Relaxed structures: Al4NAs3

In Al4NAs3, every Al atom was replaced by B, Ga or In. Each began in the structure of Al4NAs3, and the atoms and the lattice relaxed within its symmetry.

Al4NAs3 (Amm2), relaxed in LDA (GPAW):
{"group": "Amm2", "cell": {"a": 3.74, "b": 7.57, "c": 10.56}, "sites": [["Al", "2b", 0.5, 0, 0.0023], ["Al", "2b", 0.5, 0, 0.4699], ["Al", "4d", 0, 0.2121, 0.2669], ["As", "2a", 0, 0, 0.8677], ["As", "4e", 0.5, 0.244, 0.6269], ["N", "2a", 0, 0, 0.3725]]}

Al4NAs3 (Amm2), relaxed in r2SCAN+D3(BJ) (our DFT code):
{"group": "Amm2", "cell": {"a": 3.761, "b": 7.575, "c": 10.621}, "sites": [["Al", "2b", 0.5, 0, 0.001], ["Al", "2b", 0.5, 0, 0.4728], ["Al", "4d", 0, 0.2133, 0.2662], ["As", "2a", 0, 0, 0.8685], ["As", "4e", 0.5, 0.2459, 0.6268], ["N", "2a", 0, 0, 0.3718]]}

Al4NAs3 (Amm2), relaxed in HSE03 (our DFT code):
{"group": "Amm2", "cell": {"a": 3.784, "b": 7.612, "c": 10.665}, "sites": [["Al", "2b", 0.5, 0, 0.0005], ["Al", "2b", 0.5, 0, 0.4728], ["Al", "4d", 0, 0.2125, 0.2663], ["As", "2a", 0, 0, 0.8684], ["As", "4e", 0.5, 0.2466, 0.627], ["N", "2a", 0, 0, 0.3717]]}

Al4NAs3 (Amm2), relaxed in WC (SIESTA):
{"group": "Amm2", "cell": {"a": 3.797, "b": 7.656, "c": 10.699}, "sites": [["Al", "2b", 0.5, 0, 0.002], ["Al", "2b", 0.5, 0, 0.4708], ["Al", "4d", 0, 0.2129, 0.2662], ["As", "2a", 0, 0, 0.8683], ["As", "4e", 0.5, 0.2446, 0.627], ["N", "2a", 0, 0, 0.3724]]}

B4NAs3 (Amm2), unstable to distortion according to a learned potential, relaxed in r2SCAN (our DFT code):
{"group": "Amm2", "cell": {"a": 3.228, "b": 6.401, "c": 9.074}, "sites": [["As", "2a", 0, 0, 0.8737], ["As", "4e", 0.5, 0.2438, 0.1261], ["B", "2b", 0.5, 0, 0.4803], ["B", "2b", 0.5, 0, 0.9975], ["B", "4d", 0, 0.2152, 0.264], ["N", "2a", 0, 0, 0.3682]]}

B4NAs3 (Amm2), unstable to distortion according to a learned potential, relaxed in PBEsol (our DFT code):
{"group": "Amm2", "cell": {"a": 3.209, "b": 6.382, "c": 9.038}, "sites": [["As", "2a", 0, 0, 0.8728], ["As", "4e", 0.5, 0.2444, 0.1262], ["B", "2b", 0.5, 0, 0.4784], ["B", "2b", 0.5, 0, 0.9976], ["B", "4d", 0, 0.2136, 0.2649], ["N", "2a", 0, 0, 0.369]]}

B4NAs3 (Amm2), unstable to distortion according to a learned potential, relaxed in r2SCAN+D3(BJ) (our DFT code):
{"group": "Amm2", "cell": {"a": 3.213, "b": 6.379, "c": 9.039}, "sites": [["As", "2a", 0, 0, 0.8735], ["As", "4e", 0.5, 0.244, 0.1261], ["B", "2b", 0.5, 0, 0.48], ["B", "2b", 0.5, 0, 0.9976], ["B", "4d", 0, 0.2152, 0.2641], ["N", "2a", 0, 0, 0.3686]]}

B4NAs3 (Amm2), unstable to distortion according to a learned potential, relaxed in r2SCAN-L (VASP):
{"group": "Amm2", "cell": {"a": 3.24, "b": 6.416, "c": 9.099}, "sites": [["As", "2a", 0, 0, 0.8737], ["As", "4e", 0.5, 0.2438, 0.1262], ["B", "2b", 0.5, 0, 0.4804], ["B", "2b", 0.5, 0, 0.9975], ["B", "4d", 0, 0.2151, 0.264], ["N", "2a", 0, 0, 0.3679]]}

B4NAs3 (Amm2), unstable to distortion according to a learned potential, relaxed in HSE03 (our DFT code):
{"group": "Amm2", "cell": {"a": 3.213, "b": 6.385, "c": 9.051}, "sites": [["As", "2a", 0, 0, 0.8734], ["As", "4e", 0.5, 0.2438, 0.1262], ["B", "2b", 0.5, 0, 0.479], ["B", "2b", 0.5, 0, 0.9974], ["B", "4d", 0, 0.2142, 0.2645], ["N", "2a", 0, 0, 0.3689]]}

B4NAs3 (Amm2), unstable to distortion according to a learned potential, relaxed in HSE06 (our DFT code):
{"group": "Amm2", "cell": {"a": 3.21, "b": 6.381, "c": 9.045}, "sites": [["As", "2a", 0, 0, 0.8734], ["As", "4e", 0.5, 0.2438, 0.1261], ["B", "2b", 0.5, 0, 0.4789], ["B", "2b", 0.5, 0, 0.9975], ["B", "4d", 0, 0.2143, 0.2645], ["N", "2a", 0, 0, 0.369]]}

B4NAs3 (Amm2), unstable to distortion according to a learned potential, relaxed in WC (SIESTA):
{"group": "Amm2", "cell": {"a": 3.237, "b": 6.428, "c": 9.111}, "sites": [["As", "2a", 0, 0, 0.873], ["As", "4e", 0.5, 0.2446, 0.1263], ["B", "2b", 0.5, 0, 0.4781], ["B", "2b", 0.5, 0, 0.9977], ["B", "4d", 0, 0.2136, 0.265], ["N", "2a", 0, 0, 0.3686]]}

Ga4NAs3 (Amm2), relaxed in r2SCAN+D3(BJ) (our DFT code):
{"group": "Amm2", "cell": {"a": 3.792, "b": 7.612, "c": 10.725}, "sites": [["As", "2a", 0, 0, 0.8713], ["As", "4e", 0.5, 0.2483, 0.6262], ["Ga", "2b", 0.5, 0, 0.0011], ["Ga", "2b", 0.5, 0, 0.4753], ["Ga", "4d", 0, 0.2178, 0.2639], ["N", "2a", 0, 0, 0.3722]]}

Ga4NAs3 (Amm2), relaxed in r2SCAN-L (VASP):
{"group": "Amm2", "cell": {"a": 3.825, "b": 7.671, "c": 10.812}, "sites": [["As", "2a", 0, 0, 0.872], ["As", "4e", 0.5, 0.2481, 0.6263], ["Ga", "2b", 0.5, 0, 0.0015], ["Ga", "2b", 0.5, 0, 0.4746], ["Ga", "4d", 0, 0.2181, 0.2639], ["N", "2a", 0, 0, 0.3715]]}

Ga4NAs3 (Amm2), relaxed in HSE03 (our DFT code):
{"group": "Amm2", "cell": {"a": 3.822, "b": 7.666, "c": 10.803}, "sites": [["As", "2a", 0, 0, 0.8708], ["As", "4e", 0.5, 0.2494, 0.6263], ["Ga", "2b", 0.5, 0, 0.0002], ["Ga", "2b", 0.5, 0, 0.4761], ["Ga", "4d", 0, 0.2168, 0.264], ["N", "2a", 0, 0, 0.3722]]}

Ga4NAs3 (Amm2), relaxed in WC (SIESTA):
{"group": "Amm2", "cell": {"a": 3.835, "b": 7.697, "c": 10.832}, "sites": [["As", "2a", 0, 0, 0.8712], ["As", "4e", 0.5, 0.2469, 0.6264], ["Ga", "2b", 0.5, 0, 0.002], ["Ga", "2b", 0.5, 0, 0.4734], ["Ga", "4d", 0, 0.2168, 0.264], ["N", "2a", 0, 0, 0.3724]]}

In4NAs3 (Amm2), relaxed in LDA (GPAW):
{"group": "Amm2", "cell": {"a": 4.036, "b": 8.164, "c": 11.511}, "sites": [["As", "2a", 0, 0, 0.8714], ["As", "4e", 0.5, 0.2419, 0.6258], ["In", "2b", 0.5, 0, 0.005], ["In", "2b", 0.5, 0, 0.4714], ["In", "4d", 0, 0.2199, 0.2636], ["N", "2a", 0, 0, 0.3732]]}

In4NAs3 (Amm2), relaxed in r2SCAN+D3(BJ) (our DFT code):
{"group": "Amm2", "cell": {"a": 4.083, "b": 8.247, "c": 11.634}, "sites": [["As", "2a", 0, 0, 0.8713], ["As", "4e", 0.5, 0.2436, 0.6257], ["In", "2b", 0.5, 0, 0.0037], ["In", "2b", 0.5, 0, 0.4735], ["In", "4d", 0, 0.2207, 0.2633], ["N", "2a", 0, 0, 0.3734]]}

In4NAs3 (Amm2), relaxed in HSE03 (our DFT code):
{"group": "Amm2", "cell": {"a": 4.11, "b": 8.285, "c": 11.684}, "sites": [["As", "2a", 0, 0, 0.8709], ["As", "4e", 0.5, 0.2453, 0.6259], ["In", "2b", 0.5, 0, 0.0023], ["In", "2b", 0.5, 0, 0.4748], ["In", "4d", 0, 0.2199, 0.2633], ["N", "2a", 0, 0, 0.3734]]}

In4NAs3 (Amm2), relaxed in WC (SIESTA):
{"group": "Amm2", "cell": {"a": 4.116, "b": 8.307, "c": 11.71}, "sites": [["As", "2a", 0, 0, 0.8711], ["As", "4e", 0.5, 0.2431, 0.6259], ["In", "2b", 0.5, 0, 0.0039], ["In", "2b", 0.5, 0, 0.4731], ["In", "4d", 0, 0.2203, 0.2631], ["N", "2a", 0, 0, 0.374]]}

Ga4NAs3 (Amm2), held on the lattice of Al4NAs3, relaxed in r2SCAN (our DFT code):
{"group": "Amm2", "cell": {"a": 3.783, "b": 7.604, "c": 10.663}, "sites": [["As", "2a", 0, 0, 0.8708], ["As", "4e", 0.5, 0.2484, 0.6261], ["Ga", "2b", 0.5, 0, 0.0007], ["Ga", "2b", 0.5, 0, 0.4756], ["Ga", "4d", 0, 0.2175, 0.264], ["N", "2a", 0, 0, 0.3727]]}

Ga4NAs3 (Amm2), held on the lattice of Al4NAs3, relaxed in PBEsol (our DFT code):
{"group": "Amm2", "cell": {"a": 3.764, "b": 7.62, "c": 10.638}, "sites": [["As", "2a", 0, 0, 0.8701], ["As", "4e", 0.5, 0.2461, 0.626], ["Ga", "2b", 0.5, 0, 0.0026], ["Ga", "2b", 0.5, 0, 0.4729], ["Ga", "4d", 0, 0.2165, 0.2647], ["N", "2a", 0, 0, 0.373]]}

Ga4NAs3 (Amm2), held on the lattice of Al4NAs3, relaxed in r2SCAN+D3(BJ) (our DFT code):
{"group": "Amm2", "cell": {"a": 3.761, "b": 7.576, "c": 10.621}, "sites": [["As", "2a", 0, 0, 0.8706], ["As", "4e", 0.5, 0.2477, 0.626], ["Ga", "2b", 0.5, 0, 0.0012], ["Ga", "2b", 0.5, 0, 0.4751], ["Ga", "4d", 0, 0.2177, 0.2641], ["N", "2a", 0, 0, 0.373]]}

Ga4NAs3 (Amm2), held on the lattice of Al4NAs3, relaxed in r2SCAN-L (VASP):
{"group": "Amm2", "cell": {"a": 3.779, "b": 7.598, "c": 10.66}, "sites": [["As", "2a", 0, 0, 0.8709], ["As", "4e", 0.5, 0.2473, 0.6261], ["Ga", "2b", 0.5, 0, 0.0014], ["Ga", "2b", 0.5, 0, 0.4747], ["Ga", "4d", 0, 0.2178, 0.264], ["N", "2a", 0, 0, 0.3728]]}

Ga4NAs3 (Amm2), held on the lattice of Al4NAs3, relaxed in HSE03 (our DFT code):
{"group": "Amm2", "cell": {"a": 3.784, "b": 7.612, "c": 10.665}, "sites": [["As", "2a", 0, 0, 0.87], ["As", "4e", 0.5, 0.2485, 0.6261], ["Ga", "2b", 0.5, 0, 0.0003], ["Ga", "2b", 0.5, 0, 0.4757], ["Ga", "4d", 0, 0.2167, 0.2643], ["N", "2a", 0, 0, 0.3732]]}

Ga4NAs3 (Amm2), held on the lattice of Al4NAs3, relaxed in HSE06 (our DFT code):
{"group": "Amm2", "cell": {"a": 3.783, "b": 7.604, "c": 10.657}, "sites": [["As", "2a", 0, 0, 0.87], ["As", "4e", 0.5, 0.2487, 0.6261], ["Ga", "2b", 0.5, 0, 0.0001], ["Ga", "2b", 0.5, 0, 0.4759], ["Ga", "4d", 0, 0.2168, 0.2642], ["N", "2a", 0, 0, 0.3732]]}

Ga4NAs3 (Amm2), held on the lattice of Al4NAs3, relaxed in WC (SIESTA):
{"group": "Amm2", "cell": {"a": 3.797, "b": 7.655, "c": 10.7}, "sites": [["As", "2a", 0, 0, 0.8705], ["As", "4e", 0.5, 0.246, 0.6262], ["Ga", "2b", 0.5, 0, 0.0023], ["Ga", "2b", 0.5, 0, 0.473], ["Ga", "4d", 0, 0.2167, 0.2643], ["N", "2a", 0, 0, 0.3732]]}
